Relaxed structures: Sn3Ge5Si4

The amount of B in Sn3Ge5Si4 was varied, by putting it in place of one Si atom (next to 3 Ge and 1 Si) in cells of 48, 24 and 12 atoms. In each cell the atoms and the lattice relaxed.

Sn3Ge5Si4 (Pm), relaxed in PBEsol (our DFT code):
{"group": "Pm", "cell": {"a": 7.106, "b": 4.098, "c": 10.079, "beta": 90.06}, "sites": [["Ge", "1a", 0.3398, 0, 0.5988], ["Ge", "1a", 0.6503, 0, 0.154], ["Ge", "1b", 0.1704, 0.5, 0.9066], ["Ge", "1b", 0.1843, 0.5, 0.1508], ["Ge", "1b", 0.8252, 0.5, 0.6093], ["Si", "1a", 0.3413, 0, 0.8356], ["Si", "1a", 0.6635, 0, 0.9151], ["Si", "1b", 0.5007, 0.5, 0.2334], ["Si", "1b", 0.8262, 0.5, 0.8469], ["Sn", "1a", 0.9988, 0, 0.5165], ["Sn", "1a", 0.9994, 0, 0.2403], ["Sn", "1b", 0.5002, 0.5, 0.4926]]}

Sn3Ge5Si4 (Pm), relaxed in LDA (VASP):
{"group": "Pm", "cell": {"a": 7.08, "b": 4.084, "c": 10.044, "beta": 90.06}, "sites": [["Ge", "1a", 0.3396, 0, 0.5986], ["Ge", "1a", 0.6506, 0, 0.1541], ["Ge", "1b", 0.1703, 0.5, 0.9068], ["Ge", "1b", 0.184, 0.5, 0.151], ["Ge", "1b", 0.8254, 0.5, 0.609], ["Si", "1a", 0.3413, 0, 0.8356], ["Si", "1a", 0.6636, 0, 0.9149], ["Si", "1b", 0.5007, 0.5, 0.2336], ["Si", "1b", 0.8262, 0.5, 0.8468], ["Sn", "1a", 0.9988, 0, 0.5162], ["Sn", "1a", 0.9993, 0, 0.2405], ["Sn", "1b", 0.5002, 0.5, 0.4929]]}

Sn3Ge5Si4 (Pm), relaxed in SG4 (VASP):
{"group": "Pm", "cell": {"a": 7.083, "b": 4.085, "c": 10.055, "beta": 90.07}, "sites": [["Ge", "1a", 0.3402, 0, 0.5992], ["Ge", "1a", 0.6502, 0, 0.1538], ["Ge", "1b", 0.1704, 0.5, 0.906], ["Ge", "1b", 0.1848, 0.5, 0.1502], ["Ge", "1b", 0.8242, 0.5, 0.6102], ["Si", "1a", 0.3417, 0, 0.8357], ["Si", "1a", 0.6636, 0, 0.9152], ["Si", "1b", 0.5009, 0.5, 0.2328], ["Si", "1b", 0.8259, 0.5, 0.8476], ["Sn", "1a", 0.9986, 0, 0.5171], ["Sn", "1a", 0.9995, 0, 0.2405], ["Sn", "1b", 0.4999, 0.5, 0.4916]]}

Sn3Ge5Si4 (Pm), relaxed in LAK (VASP):
{"group": "Pm", "cell": {"a": 7.228, "b": 4.165, "c": 10.269, "beta": 90.06}, "sites": [["Ge", "1a", 0.3391, 0, 0.5986], ["Ge", "1a", 0.6498, 0, 0.1532], ["Ge", "1b", 0.1713, 0.5, 0.9077], ["Ge", "1b", 0.1849, 0.5, 0.1516], ["Ge", "1b", 0.8262, 0.5, 0.6094], ["Si", "1a", 0.3425, 0, 0.8343], ["Si", "1a", 0.6626, 0, 0.9149], ["Si", "1b", 0.5001, 0.5, 0.2336], ["Si", "1b", 0.8249, 0.5, 0.8457], ["Sn", "1a", 0.9986, 0, 0.5171], ["Sn", "1a", 0.9995, 0, 0.24], ["Sn", "1b", 0.5006, 0.5, 0.4939]]}

Sn3Ge5Si4 (Pm), relaxed in HSE06 (our DFT code):
{"group": "Pm", "cell": {"a": 7.117, "b": 4.105, "c": 10.105, "beta": 90.06}, "sites": [["Ge", "1a", 0.3393, 0, 0.5981], ["Ge", "1a", 0.6507, 0, 0.1543], ["Ge", "1b", 0.1705, 0.5, 0.9075], ["Ge", "1b", 0.1839, 0.5, 0.1514], ["Ge", "1b", 0.826, 0.5, 0.6082], ["Si", "1a", 0.3409, 0, 0.8349], ["Si", "1a", 0.6634, 0, 0.9154], ["Si", "1b", 0.5004, 0.5, 0.2342], ["Si", "1b", 0.8264, 0.5, 0.8457], ["Sn", "1a", 0.9988, 0, 0.5163], ["Sn", "1a", 0.9996, 0, 0.2405], ["Sn", "1b", 0.5002, 0.5, 0.4936]]}

B substituting for Si (next to 3 Ge and 1 Si) in Sn3Ge5Si4 (Pm), 6.25% B, relaxed in r2SCAN (our DFT code):
48
Lattice="7.0598 8.1377 0.0064 7.0598 -8.1377 0.0064 7.0507 0 -10.095" pbc="T T T"
Si 11.747 -4.096 -9.237
Si 11.495 0 -9.168
Si 18.806 0 -9.221
Si 11.747 4.096 -9.237
Ge 15.281 -2.048 -9.148
Ge 8.39 -1.829 -9.092
Ge 8.39 1.829 -9.092
Ge 15.281 2.048 -9.148
Si 12.957 -6.13 -8.538
Si 12.82 -2.009 -8.549
Si 12.82 2.009 -8.549
Si 12.957 6.13 -8.538
Si 9.452 -4.022 -8.438
B 9.488 0 -8.449
Si 16.511 0 -8.428
Si 9.452 4.022 -8.438
Ge 9.453 0 -6.332
Ge 12.863 -2.048 -6.159
Ge 12.863 2.048 -6.159
Ge 12.9 -6.113 -6.146
Ge 9.462 -4.063 -6.058
Ge 9.462 4.063 -6.058
Ge 12.9 6.113 -6.146
Ge 16.51 0 -6.049
Sn 14.114 -4.063 -5.17
Sn 7.12 0 -5.212
Sn 14.091 0 -5.206
Sn 14.114 4.063 -5.17
Sn 10.597 -6.102 -4.96
Sn 10.543 -1.967 -5.004
Sn 10.543 1.967 -5.004
Sn 10.597 6.102 -4.96
Sn 7.064 -4.095 -2.387
Si 3.528 -2.029 -2.354
Si 10.579 -2.017 -2.37
Sn 7.034 0 -2.412
Sn 14.125 0 -2.423
Si 3.528 2.029 -2.354
Si 10.579 2.017 -2.37
Sn 7.064 4.095 -2.387
Ge 8.376 -6.128 -1.454
Ge 11.642 -4.058 -1.548
Ge 8.353 -2.031 -1.503
Ge 4.566 0 -1.498
Ge 11.657 0 -1.537
Ge 8.353 2.031 -1.503
Ge 11.642 4.058 -1.548
Ge 8.376 6.128 -1.454

B substituting for Si (next to 3 Ge and 1 Si) in Sn3Ge5Si4 (Pm), 6.25% B, relaxed in PBEsol (our DFT code):
48
Lattice="7.0382 8.1148 0.006 7.0382 -8.1148 0.006 7.0297 0 -10.0798" pbc="T T T"
Si 11.714 -4.088 -9.224
Si 11.449 0 -9.15
Si 18.753 0 -9.206
Si 11.714 4.088 -9.224
Ge 15.23 -2.043 -9.127
Ge 8.371 -1.812 -9.069
Ge 8.371 1.812 -9.069
Ge 15.23 2.043 -9.127
Si 12.924 -6.114 -8.532
Si 12.774 -2 -8.545
Si 12.774 2 -8.545
Si 12.924 6.114 -8.532
Si 9.425 -4.007 -8.43
B 9.457 0 -8.441
Si 16.464 0 -8.419
Si 9.425 4.007 -8.43
Ge 9.428 0 -6.335
Ge 12.815 -2.046 -6.156
Ge 12.815 2.046 -6.156
Ge 12.858 -6.098 -6.14
Ge 9.441 -4.05 -6.05
Ge 9.441 4.05 -6.05
Ge 12.858 6.098 -6.14
Ge 16.463 0 -6.041
Sn 14.074 -4.051 -5.162
Sn 7.105 0 -5.202
Sn 14.045 0 -5.205
Sn 14.074 4.051 -5.162
Sn 10.505 -1.954 -4.987
Sn 10.505 1.954 -4.987
Sn 10.565 -6.084 -4.943
Sn 10.565 6.084 -4.943
Sn 7.042 -4.085 -2.386
Si 10.548 -2.009 -2.368
Sn 7.012 0 -2.41
Sn 14.083 0 -2.43
Si 10.548 2.009 -2.368
Sn 7.042 4.085 -2.386
Si 3.519 -2.023 -2.35
Si 3.519 2.023 -2.35
Ge 11.604 -4.046 -1.548
Ge 8.328 -2.025 -1.497
Ge 4.551 0 -1.492
Ge 11.625 0 -1.534
Ge 8.328 2.025 -1.497
Ge 11.604 4.046 -1.548
Ge 8.35 -6.113 -1.446
Ge 8.35 6.113 -1.446

B substituting for Si (next to 3 Ge and 1 Si) in Sn3Ge5Si4 (Pm), 6.25% B, relaxed in SG4 (VASP):
48
Lattice="7.0115 8.0834 0.0061 7.0115 -8.0834 0.0061 7.003 0 -10.0588" pbc="T T T"
Si 11.671 -4.074 -9.208
Si 18.685 0 -9.189
Si 11.671 4.074 -9.208
Ge 15.171 -2.036 -9.1
Si 11.402 0 -9.131
Ge 15.171 2.036 -9.1
Ge 8.342 -1.802 -9.044
Ge 8.342 1.802 -9.044
Si 12.878 -6.09 -8.52
Si 12.722 -1.991 -8.535
Si 12.722 1.991 -8.535
Si 12.878 6.09 -8.52
Si 9.391 -3.99 -8.416
B 9.421 0 -8.426
Si 16.405 0 -8.404
Si 9.391 3.99 -8.416
Ge 9.395 0 -6.33
Ge 12.757 -2.042 -6.153
Ge 12.757 2.042 -6.153
Ge 12.803 -6.075 -6.136
Ge 12.803 6.075 -6.136
Ge 9.411 -4.034 -6.043
Ge 16.404 0 -6.034
Ge 9.411 4.034 -6.043
Sn 14.022 -4.036 -5.154
Sn 7.08 0 -5.193
Sn 13.988 0 -5.205
Sn 14.022 4.036 -5.154
Sn 10.461 -1.943 -4.966
Sn 10.461 1.943 -4.966
Sn 10.524 -6.061 -4.922
Sn 10.524 6.061 -4.922
Sn 7.016 -4.068 -2.381
Si 10.509 -1.999 -2.357
Sn 6.984 0 -2.404
Sn 14.031 0 -2.432
Si 10.509 1.999 -2.357
Sn 7.016 4.068 -2.381
Si 3.505 -2.015 -2.339
Si 3.505 2.015 -2.339
Ge 11.558 -4.03 -1.544
Ge 8.299 -2.017 -1.485
Ge 4.532 0 -1.485
Ge 11.583 0 -1.529
Ge 8.299 2.017 -1.485
Ge 11.558 4.03 -1.544
Ge 8.319 -6.089 -1.435
Ge 8.319 6.089 -1.435

B substituting for Si (next to 3 Ge and 1 Si) in Sn3Ge5Si4 (Pm), 6.25% B, relaxed in HSE06 (our DFT code):
48
Lattice="7.0569 8.1356 0.0052 7.0569 -8.1356 0.0052 7.0496 0 -10.0969" pbc="T T T"
Si 11.744 -4.096 -9.238
Ge 15.275 -2.048 -9.151
Si 11.49 0 -9.169
Si 18.801 0 -9.224
Ge 15.275 2.048 -9.151
Si 11.744 4.096 -9.238
Ge 8.39 -1.825 -9.093
Ge 8.39 1.825 -9.093
Si 12.815 -2.008 -8.553
Si 12.815 2.008 -8.553
Si 12.955 -6.129 -8.542
B 9.484 0 -8.452
Si 12.955 6.129 -8.542
Si 9.451 -4.02 -8.443
Si 16.507 0 -8.433
Si 9.451 4.02 -8.443
Ge 9.45 0 -6.335
Ge 12.857 -2.047 -6.16
Ge 12.857 2.047 -6.16
Ge 12.895 -6.112 -6.147
Ge 9.459 -4.062 -6.059
Ge 16.504 0 -6.05
Ge 9.459 4.062 -6.059
Ge 12.895 6.112 -6.147
Sn 14.109 -4.062 -5.169
Sn 7.12 0 -5.209
Sn 14.086 0 -5.205
Sn 14.109 4.062 -5.169
Sn 10.594 -6.1 -4.959
Sn 10.539 -1.966 -5.002
Sn 10.539 1.966 -5.002
Sn 10.594 6.1 -4.959
Sn 7.061 -4.094 -2.391
Si 3.528 -2.029 -2.358
Si 10.576 -2.016 -2.375
Sn 7.032 0 -2.415
Sn 14.119 0 -2.429
Si 3.528 2.029 -2.358
Si 10.576 2.016 -2.375
Sn 7.061 4.094 -2.391
Ge 11.639 -4.057 -1.551
Ge 11.639 4.057 -1.551
Ge 8.371 -6.127 -1.458
Ge 8.348 -2.031 -1.508
Ge 4.566 0 -1.5
Ge 11.655 0 -1.539
Ge 8.348 2.031 -1.508
Ge 8.371 6.127 -1.458

B substituting for Si (next to 3 Ge and 1 Si) in Sn3Ge5Si4 (Pm), 6.25% B, relaxed in LDA (CP2K):
48
Lattice="6.9553 8.0206 0.0053 6.9553 -8.0206 0.0053 6.9479 0 -9.9307" pbc="T T T"
Si 11.577 -4.039 -9.086
Si 18.533 0 -9.07
Si 11.577 4.039 -9.086
Ge 15.052 -2.019 -9.004
Si 11.316 0 -9.013
Ge 15.052 2.019 -9.004
Ge 8.271 -1.793 -8.944
Ge 8.271 1.793 -8.944
Si 12.776 -6.041 -8.398
Si 12.632 -1.976 -8.409
Si 12.632 1.976 -8.409
Si 12.776 6.041 -8.398
Si 9.308 -3.961 -8.304
B 9.336 0 -8.311
Si 16.264 0 -8.294
Si 9.308 3.961 -8.304
Ge 9.309 0 -6.225
Ge 12.717 -6.025 -6.029
Ge 12.678 -2.02 -6.043
Ge 12.678 2.02 -6.043
Ge 12.717 6.025 -6.029
Ge 9.321 -4.005 -5.948
Ge 16.261 0 -5.94
Ge 9.321 4.005 -5.948
Sn 13.909 -4.004 -5.076
Sn 7.016 0 -5.118
Sn 13.882 0 -5.115
Sn 13.909 4.004 -5.076
Sn 10.442 -6.015 -4.889
Sn 10.387 -1.939 -4.932
Sn 10.387 1.939 -4.932
Sn 10.442 6.015 -4.889
Sn 6.96 -4.036 -2.351
Sn 6.932 0 -2.376
Sn 13.917 0 -2.392
Sn 6.96 4.036 -2.351
Si 3.476 -1.999 -2.328
Si 10.423 -1.987 -2.346
Si 3.476 1.999 -2.328
Si 10.423 1.987 -2.346
Ge 11.474 -4 -1.533
Ge 8.222 -2.002 -1.488
Ge 4.504 0 -1.479
Ge 11.492 0 -1.521
Ge 8.222 2.002 -1.488
Ge 11.474 4 -1.533
Ge 8.244 -6.041 -1.437
Ge 8.244 6.041 -1.437

B substituting for Si (next to 3 Ge and 1 Si) in Sn3Ge5Si4 (Pm), 12.5% B, relaxed in r2SCAN (our DFT code):
24
Lattice="0 -8.0745 0 7.0147 -4.0373 0.0078 0.0108 4.0373 10.0788" pbc="T T T"
Si 4.451 -8.075 0.925
Si 4.654 -4.037 0.873
Ge 1.298 -6.23 1.009
Ge 1.298 -1.845 1.009
Si 5.804 -10.085 1.537
Si 5.804 -6.064 1.537
B 2.42 -8.075 1.645
Si 2.376 -4.037 1.636
Ge 2.388 0 3.749
Ge 5.789 -6.025 3.923
Ge 5.789 -2.05 3.923
Ge 2.407 -4.037 4.009
Sn 7.008 -8.075 4.883
Sn 0.073 0 4.923
Sn 3.481 -6.117 5.094
Sn 3.481 -1.957 5.094
Sn 7.019 -8.075 7.655
Si 3.505 -6.064 7.712
Si 3.505 -2.01 7.712
Sn 0.008 0 7.732
Ge 4.568 0 8.546
Ge 4.539 -4.037 8.568
Ge 1.314 -2.041 8.632
Ge 1.314 2.041 8.632

B substituting for Si (next to 3 Ge and 1 Si) in Sn3Ge5Si4 (Pm), 12.5% B, relaxed in PBEsol (our DFT code):
24
Lattice="0 -8.0457 0 6.9879 -4.0228 0.0079 0.011 4.0228 10.0673" pbc="T T T"
Si 4.425 -8.046 0.929
Si 4.639 -4.023 0.871
Ge 1.297 -6.217 1.02
Ge 1.297 -1.828 1.02
Si 5.783 -10.045 1.526
Si 5.783 -6.046 1.526
B 2.408 -8.046 1.639
Si 2.366 -4.023 1.627
Ge 2.381 0 3.733
Ge 5.761 -5.996 3.913
Ge 5.761 -2.049 3.913
Ge 2.413 -4.023 4
Sn 6.985 -8.046 4.866
Sn 0.08 0 4.928
Sn 3.463 -6.105 5.099
Sn 3.463 -1.941 5.099
Sn 6.992 -8.046 7.631
Si 3.492 -6.044 7.703
Si 3.492 -2.001 7.703
Sn 0.008 0 7.73
Ge 4.553 0 8.538
Ge 4.518 -4.023 8.562
Ge 1.308 -2.038 8.631
Ge 1.308 2.038 8.631

B substituting for Si (next to 3 Ge and 1 Si) in Sn3Ge5Si4 (Pm), 12.5% B, relaxed in SG4 (VASP):
24
Lattice="0 -8.0115 0 6.9597 -4.0057 0.0087 0.0121 4.0057 10.0513" pbc="T T T"
Si 4.405 -8.011 0.928
Si 4.622 -4.006 0.866
Ge 1.293 -6.195 1.026
Ge 1.293 -1.817 1.026
Si 5.76 -10.002 1.517
Si 5.76 -6.021 1.517
B 2.399 -8.011 1.636
Si 2.358 -4.006 1.619
Ge 2.379 0 3.72
Ge 5.729 -5.963 3.897
Ge 5.729 -2.049 3.897
Ge 2.411 -4.006 3.985
Sn 6.954 -8.011 4.844
Sn 0.087 0 4.925
Sn 3.445 -6.081 5.103
Sn 3.445 -1.93 5.103
Sn 6.967 -8.011 7.607
Si 3.478 -6.019 7.697
Si 3.478 -1.992 7.697
Sn 0.01 0 7.724
Ge 4.538 0 8.525
Ge 4.498 -4.006 8.553
Ge 1.306 -2.033 8.628
Ge 1.306 2.033 8.628

B substituting for Si (next to 3 Ge and 1 Si) in Sn3Ge5Si4 (Pm), 12.5% B, relaxed in HSE06 (our DFT code):
24
Lattice="0 -8.0694 0 7.0094 -4.0347 0.0077 0.0107 4.0347 10.0831" pbc="T T T"
Si 4.446 -8.069 0.926
Si 4.651 -4.035 0.874
Ge 1.298 -6.229 1.011
Ge 1.298 -1.84 1.011
Si 5.8 -10.077 1.535
Si 5.8 -6.061 1.535
B 2.417 -8.069 1.645
Si 2.374 -4.035 1.634
Ge 2.384 0 3.749
Ge 5.784 -6.022 3.924
Ge 5.784 -2.048 3.924
Ge 2.41 -4.035 4.01
Sn 7.006 -8.069 4.89
Sn 0.071 0 4.932
Sn 3.478 -6.116 5.101
Sn 3.478 -1.954 5.101
Sn 7.014 -8.069 7.655
Si 3.503 -6.061 7.712
Si 3.503 -2.008 7.712
Sn 0.008 0 7.735
Ge 4.536 -4.035 8.571
Ge 1.311 -2.04 8.635
Ge 4.567 0 8.55
Ge 1.311 2.04 8.635

B substituting for Si (next to 3 Ge and 1 Si) in Sn3Ge5Si4 (Pm), 12.5% B, relaxed in LDA (CP2K):
24
Lattice="0 -7.9584 0 6.908 -3.9792 0.0059 0.0082 3.9792 9.9136" pbc="T T T"
Si 4.375 -7.958 0.915
Si 4.586 -3.979 0.862
Ge 1.281 -6.148 0.993
Ge 1.281 -1.81 0.993
Si 5.722 -9.935 1.51
Si 5.722 -5.982 1.51
B 2.371 -7.958 1.619
Si 2.332 -3.979 1.604
Ge 2.345 0 3.693
Ge 5.706 -5.938 3.873
Ge 5.706 -2.02 3.873
Ge 2.369 -3.979 3.952
Sn 6.903 -7.958 4.81
Sn 0.07 0 4.853
Sn 3.426 -6.03 5
Sn 3.426 -1.928 5
Sn 6.912 -7.958 7.523
Si 3.45 -5.978 7.571
Si 3.45 -1.981 7.571
Sn 0.008 0 7.606
Ge 4.473 -3.979 8.42
Ge 4.503 0 8.399
Ge 1.285 -2.013 8.486
Ge 1.285 2.013 8.486

B substituting for Si (next to 3 Ge and 1 Si) in Sn3Ge5Si4 (Pm), 25% B, relaxed in r2SCAN (our DFT code):
12
Lattice="0 -3.9584 0 -6.9494 0 -0.0116 -0.016 0 -10.0487" pbc="T T T"
Si -2.552 0 -9.112
Ge -5.582 -1.979 -8.978
Si -1.213 -1.979 -8.547
B -4.56 0 -8.432
Ge -4.59 0 -6.349
Ge -1.246 -1.979 -6.171
Sn -6.899 0 -5.169
Sn -3.544 -1.979 -4.996
Si -3.502 -1.979 -2.385
Sn -0.014 0 -2.364
Ge -2.464 0 -1.496
Ge -5.635 -1.979 -1.387

B substituting for Si (next to 3 Ge and 1 Si) in Sn3Ge5Si4 (Pm), 25% B, relaxed in PBEsol (our DFT code):
12
Lattice="0 -3.9282 0 -6.9214 0 -0.0142 -0.0197 0 -10.0514" pbc="T T T"
Si -2.552 0 -9.11
Ge -5.549 -1.964 -8.966
Si -1.202 -1.964 -8.566
B -4.55 0 -8.444
Ge -4.567 0 -6.367
Ge -1.256 -1.964 -6.186
Sn -6.865 0 -5.171
Sn -3.54 -1.964 -4.987
Si -3.49 -1.964 -2.391
Sn -0.019 0 -2.371
Ge -2.456 0 -1.488
Ge -5.609 -1.964 -1.372

B substituting for Si (next to 3 Ge and 1 Si) in Sn3Ge5Si4 (Pm), 25% B, relaxed in LDA (VASP):
12
Lattice="0 -3.9138 0 -6.8935 0 -0.0142 -0.0197 0 -10.0176" pbc="T T T"
Si -2.543 0 -9.077
Ge -5.526 -1.957 -8.935
Si -1.197 -1.957 -8.538
B -4.532 0 -8.416
Ge -4.551 0 -6.345
Ge -1.249 -1.957 -6.164
Sn -6.839 0 -5.15
Sn -3.526 -1.957 -4.974
Si -3.476 -1.957 -2.386
Sn -0.018 0 -2.365
Ge -2.444 0 -1.482
Ge -5.589 -1.957 -1.368

B substituting for Si (next to 3 Ge and 1 Si) in Sn3Ge5Si4 (Pm), 25% B, relaxed in SG4 (VASP):
12
Lattice="0 -3.9003 0 -6.893 0 -0.017 -0.0236 0 -10.0534" pbc="T T T"
Si -2.545 0 -9.114
Ge -5.525 -1.95 -8.96
Si -1.196 -1.95 -8.576
B -4.535 0 -8.451
Ge -4.543 0 -6.383
Ge -1.267 -1.95 -6.203
Sn -6.834 0 -5.18
Sn -3.534 -1.95 -4.973
Si -3.479 -1.95 -2.389
Sn -0.021 0 -2.38
Ge -2.447 0 -1.481
Ge -5.584 -1.95 -1.359

B substituting for Si (next to 3 Ge and 1 Si) in Sn3Ge5Si4 (Pm), 25% B, relaxed in LAK (VASP):
12
Lattice="0 -4.0233 0 -7.0683 0 -0.0144 -0.02 0 -10.2112" pbc="T T T"
Si -2.594 0 -9.259
Ge -5.689 -2.012 -9.135
Si -1.264 -2.012 -8.678
B -4.62 0 -8.566
Ge -4.671 0 -6.451
Ge -1.267 -2.012 -6.274
Sn -7.024 0 -5.265
Sn -3.596 -2.012 -5.073
Si -3.559 -2.012 -2.416
Sn -0.019 0 -2.403
Ge -2.509 0 -1.515
Ge -5.727 -2.012 -1.425

B substituting for Si (next to 3 Ge and 1 Si) in Sn3Ge5Si4 (Pm), 25% B, relaxed in HSE06 (our DFT code):
12
Lattice="0 -3.9397 0 -6.9469 0 -0.0164 -0.0229 0 -10.0708" pbc="T T T"
Si -2.558 0 -9.132
Ge -5.582 -1.97 -8.997
Si -1.214 -1.97 -8.571
B -4.566 0 -8.456
Ge -4.597 0 -6.375
Ge -1.257 -1.97 -6.192
Sn -6.897 0 -5.179
Sn -3.544 -1.97 -4.999
Si -3.502 -1.97 -2.398
Sn -0.021 0 -2.376
Ge -2.462 0 -1.496
Ge -5.63 -1.97 -1.388
